Relaxed structures: Nb8CN4

The amount of P in Nb8CN4 was varied, by putting it in place of one N atom in cells of 26 and 13 atoms. In each cell the atoms and the lattice relaxed.

Nb8CN4 (P4/mmm), relaxed in HSE06 (our DFT code):
{"group": "P4/mmm", "cell": {"a": 4.332, "c": 8.751}, "sites": [["C", "1a", 0, 0, 0], ["N", "4i", 0, 0.5, 0.2511], ["Nb", "2e", 0, 0.5, 0.5], ["Nb", "2f", 0, 0.5, 0], ["Nb", "2g", 0, 0, 0.2386], ["Nb", "2h", 0.5, 0.5, 0.2542]]}

Nb8CN4 (P4/mmm), relaxed in optB88-vdW (CP2K):
{"group": "P4/mmm", "cell": {"a": 4.377, "c": 8.797}, "sites": [["C", "1a", 0, 0, 0], ["N", "4i", 0, 0.5, 0.251], ["Nb", "2e", 0, 0.5, 0.5], ["Nb", "2f", 0, 0.5, 0], ["Nb", "2g", 0, 0, 0.2417], ["Nb", "2h", 0.5, 0.5, 0.2543]]}

P substituting for N in Nb8CN4 (P4/mmm), 12.5% P, relaxed in r2SCAN (our DFT code):
26
Lattice="-4.4255 4.4267 0 -4.4255 -4.4267 0 4.4255 0 8.9087" pbc="T T T"
Nb 0 -0.151 2.067
Nb -4.426 0.151 2.067
N -6.638 0 2.234
N -2.213 0 2.234
P -4.426 -2.213 2.296
Nb -2.042 -2.213 2.3
N -4.426 2.213 2.252
Nb -2.383 2.213 2.3
Nb 0 -2.213 4.496
Nb -2.213 0 4.477
Nb 2.213 0 4.477
Nb 0 2.213 4.635
N 0 -2.213 6.641
Nb -2.198 -2.213 6.666
N -2.213 0 6.668
N 2.213 0 6.668
Nb -2.228 2.213 6.666
N 0 2.213 6.725
Nb -4.426 0.013 6.77
Nb 0 -0.013 6.77
Nb 0 -2.213 8.794
Nb 0 2.213 8.831
C -4.426 -0.004 8.879
Nb -2.213 0 8.872
C 0 0.004 8.879
Nb 2.213 0 8.872

P substituting for N in Nb8CN4 (P4/mmm), 12.5% P, relaxed in PBEsol (our DFT code):
26
Lattice="-4.3961 4.3972 0 -4.3961 -4.3972 0 4.3961 0 8.8273" pbc="T T T"
Nb 0 -0.148 2.065
Nb -4.396 0.148 2.065
N -6.594 0 2.218
N -2.198 0 2.218
N -4.396 2.199 2.231
P -4.396 -2.199 2.274
Nb -2.033 -2.199 2.272
Nb -2.363 2.199 2.272
Nb 0 -2.199 4.447
Nb -2.198 0 4.43
Nb 2.198 0 4.43
Nb 0 2.199 4.594
Nb -2.183 -2.199 6.598
N 0 -2.199 6.571
N -2.198 0 6.605
N 2.198 0 6.605
Nb -2.213 2.199 6.598
Nb -4.396 0.012 6.7
Nb 0 -0.012 6.7
N 0 2.199 6.67
Nb 0 -2.199 8.708
C -4.396 -0.004 8.801
Nb -2.198 0 8.8
C 0 0.004 8.801
Nb 2.198 0 8.8
Nb 0 2.199 8.766

P substituting for N in Nb8CN4 (P4/mmm), 12.5% P, relaxed in HSE06 (our DFT code):
26
Lattice="-4.3964 4.3987 0 -4.3964 -4.3987 0 4.3964 0 8.8656" pbc="T T T"
Nb 0 -0.157 2.048
Nb -4.396 0.157 2.048
N -6.595 0 2.224
N -2.198 0 2.224
N -4.396 2.199 2.245
P -4.396 -2.199 2.28
Nb -2.026 -2.199 2.288
Nb -2.371 2.199 2.288
Nb 0 -2.199 4.478
Nb -2.198 0 4.457
Nb 2.198 0 4.457
Nb 0 2.199 4.606
Nb -2.188 -2.199 6.64
N 0 -2.199 6.61
N -2.198 0 6.633
N 2.198 0 6.633
Nb -2.208 2.199 6.64
N 0 2.199 6.685
Nb -4.396 0.008 6.753
Nb 0 -0.008 6.753
Nb 0 -2.199 8.748
C -4.396 -0.003 8.838
Nb -2.198 0 8.826
C 0 0.003 8.838
Nb 2.198 0 8.826
Nb 0 2.199 8.783

P substituting for N in Nb8CN4 (P4/mmm), 25% P, relaxed in r2SCAN (our DFT code):
13
Lattice="4.3051 0 0 0 4.2826 -0.5033 0 -0.9956 10.0839" pbc="T T T"
Nb 2.139 2.559 1.828
N 2.139 0.4 1.932
Nb 4.292 0.396 1.899
P 4.292 2.741 3.395
Nb 2.139 2.916 4.983
Nb 4.292 0.79 5.266
N 2.139 3.169 7.1
Nb 2.139 1.023 7.316
Nb 4.292 3.194 7.311
N 4.292 1.03 7.375
Nb 4.292 1.284 9.534
Nb 2.139 -0.845 9.902
C 4.292 -0.842 9.916

P substituting for N in Nb8CN4 (P4/mmm), 25% P, relaxed in PBEsol (our DFT code):
13
Lattice="4.2819 0 0 0 4.2627 -0.5 0 -1.0023 9.9211" pbc="T T T"
Nb 2.128 2.537 1.743
N 2.128 0.399 1.935
Nb 4.269 0.395 1.904
P 4.269 2.722 3.333
Nb 2.128 2.9 4.891
Nb 4.269 0.776 5.162
N 2.128 3.146 6.982
Nb 2.128 1.013 7.216
Nb 4.269 3.167 7.16
N 4.269 1.018 7.254
Nb 4.269 1.269 9.395
Nb 2.128 -0.852 9.74
C 4.269 -0.85 9.756

P substituting for N in Nb8CN4 (P4/mmm), 25% P, relaxed in HSE06 (our DFT code):
13
Lattice="4.2826 0 0 0 4.2467 -0.4954 0 -0.9706 10.0674" pbc="T T T"
N 2.128 0.391 1.906
Nb 4.27 0.389 1.879
Nb 2.128 2.546 1.932
P 4.27 2.719 3.389
Nb 2.128 2.914 4.971
Nb 4.27 0.787 5.258
N 2.128 3.157 7.089
Nb 2.128 1.028 7.287
Nb 4.27 3.184 7.322
N 4.27 1.036 7.353
Nb 4.27 1.284 9.486
Nb 2.128 -0.818 9.896
C 4.27 -0.82 9.902
